Relaxed structures: Sr5Ca3Si4

In Sr5Ca3Si4, one Sr atom in 10 (site 3 of 5) was replaced by Sc or La. All runs used one cell of 24 atoms, in which the atoms and the lattice relaxed.

Sr5Ca3Si4 (Pm), relaxed in r2SCAN:
{"group": "Pm", "cell": {"a": 8.11, "b": 4.983, "c": 9.219, "beta": 90.7}, "sites": [["Ca", "1a", 0.6221, 0, 0.7504], ["Ca", "1b", 0.3311, 0.5, 0.8961], ["Ca", "1b", 0.8267, 0.5, 0.2462], ["Si", "1a", 0.2455, 0, 0.7282], ["Si", "1a", 0.7347, 0, 0.4286], ["Si", "1b", 0.2104, 0.5, 0.2095], ["Si", "1b", 0.7097, 0.5, 0.9267], ["Sr", "1a", 0.0019, 0, 0.0021], ["Sr", "1a", 0.1294, 0, 0.402], ["Sr", "1a", 0.4961, 0, 0.1385], ["Sr", "1b", 0.4622, 0.5, 0.5003], ["Sr", "1b", 0.9517, 0.5, 0.6512]]}

Sr5Ca3Si4 (Pm), relaxed in PBEsol:
{"group": "Pm", "cell": {"a": 7.977, "b": 4.931, "c": 9.131, "beta": 90.65}, "sites": [["Ca", "1a", 0.624, 0, 0.7504], ["Ca", "1b", 0.3298, 0.5, 0.8957], ["Ca", "1b", 0.8251, 0.5, 0.247], ["Si", "1a", 0.2448, 0, 0.7272], ["Si", "1a", 0.734, 0, 0.4292], ["Si", "1b", 0.2112, 0.5, 0.2088], ["Si", "1b", 0.7108, 0.5, 0.9275], ["Sr", "1a", 0.0015, 0, 0.0031], ["Sr", "1a", 0.1305, 0, 0.4015], ["Sr", "1a", 0.4965, 0, 0.1377], ["Sr", "1b", 0.4612, 0.5, 0.5017], ["Sr", "1b", 0.9521, 0.5, 0.6498]]}

Sc substituting for Sr (site 3 of 5) in Sr5Ca3Si4 (Pm), 1 in 10, relaxed in r2SCAN:
24
Lattice="-7.9321 4.9386 0.0609 7.9321 4.9386 -0.0609 0.1421 -4.9386 -9.2681" pbc="T T T"
Sr 0.179 0 -9.261
Si 2.374 -2.493 -8.583
Si 2.374 2.493 -8.583
Ca -2.548 -2.544 -8.31
Ca -2.548 2.544 -8.31
Ca 3.13 0 -7.074
Ca -4.844 0 -6.892
Si -1.845 0 -6.804
Si -1.768 4.939 -6.626
Sr 0.445 -2.433 -6.032
Sr 0.445 2.433 -6.032
Sr 4.326 2.434 -4.691
Sr -3.606 2.504 -4.63
Si 2.192 0 -4.002
Sr -0.966 0 -3.797
Si 2.335 4.939 -3.773
Sr -0.965 4.939 -3.627
Ca 1.498 2.454 -2.238
Ca 1.498 7.423 -2.238
Si -1.81 2.329 -1.926
Si -1.81 7.548 -1.926
Sc 4.208 4.939 -1.649
Sr -3.927 4.939 -1.186
Sr 7.868 4.939 -0.096

Sc substituting for Sr (site 3 of 5) in Sr5Ca3Si4 (Pm), 1 in 10, relaxed in PBEsol:
24
Lattice="-7.767 4.8892 0.0322 7.767 4.8892 -0.0322 0.1063 -4.8892 -9.1835" pbc="T T T"
Si 2.299 -2.447 -8.527
Si 2.299 2.447 -8.527
Ca -2.493 -2.507 -8.235
Ca -2.493 2.507 -8.235
Ca 3.033 0 -6.984
Ca -4.805 0 -6.85
Si -1.829 0 -6.728
Si -1.728 4.889 -6.575
Sr 0.417 -2.395 -5.958
Sr 0.417 2.395 -5.958
Sr 4.233 2.419 -4.649
Sr -3.534 2.47 -4.617
Si 2.141 0 -3.967
Sr -0.993 0 -3.747
Si 2.296 4.889 -3.734
Sr -0.966 4.889 -3.598
Ca 1.462 2.426 -2.232
Ca 1.462 7.352 -2.232
Si -1.798 2.31 -1.911
Si -1.798 7.468 -1.911
Sc 4.058 4.889 -1.541
Sr -3.853 4.889 -1.183
Sr 7.71 4.889 -0.094
Sr 0.044 4.889 -0.016

La substituting for Sr (site 3 of 5) in Sr5Ca3Si4 (Pm), 1 in 10, relaxed in r2SCAN:
24
Lattice="-8.0523 4.9584 0.0137 8.0523 4.9584 -0.0137 0.0895 -4.9584 -9.259" pbc="T T T"
Si 2.425 -2.449 -8.62
Si 2.425 2.449 -8.62
Ca -2.585 -2.483 -8.278
Ca -2.585 2.482 -8.278
Ca 3.131 0 -6.957
Ca -4.952 0 -6.94
Si -1.913 0 -6.753
Si -1.863 4.958 -6.711
Sr 0.441 -2.454 -6.05
Sr 0.441 2.454 -6.05
Sr -3.674 2.49 -4.615
Sr 4.378 2.468 -4.628
Si 2.181 0 -3.995
Si 2.253 4.958 -3.86
Sr -1.003 0 -3.767
Sr -0.99 4.958 -3.696
Ca 1.408 2.444 -2.281
Ca 1.408 7.473 -2.281
Si -1.752 2.419 -1.922
Si -1.752 7.498 -1.922
Sr -3.991 4.958 -1.267
La 4.077 4.958 -1.334
Sr -0.023 0 -0.028
Sr 0.002 4.958 -0.018

La substituting for Sr (site 3 of 5) in Sr5Ca3Si4 (Pm), 1 in 10, relaxed in PBEsol:
24
Lattice="-7.9136 4.9011 0.0073 7.9136 4.9011 -0.0073 0.0807 -4.9011 -9.178" pbc="T T T"
Si 2.372 -2.415 -8.557
Si 2.372 2.415 -8.557
Ca -2.534 -2.456 -8.202
Ca -2.534 2.456 -8.202
Ca -4.89 0 -6.887
Ca 3.062 0 -6.895
Si -1.88 0 -6.684
Si -1.825 4.901 -6.64
Sr 0.431 -2.426 -5.986
Sr 0.431 2.426 -5.986
Sr 4.303 2.44 -4.596
Sr -3.611 2.462 -4.589
Si 2.147 0 -3.966
Si 2.225 4.901 -3.832
Sr -1.003 0 -3.73
Sr -0.981 4.901 -3.659
Ca 1.389 2.417 -2.269
Ca 1.389 7.386 -2.269
Si -1.74 2.388 -1.899
Si -1.74 7.414 -1.899
Sr -3.924 4.901 -1.252
La 3.999 4.901 -1.302
Sr -0.02 0 -0.036
Sr 0.006 4.901 -0.027
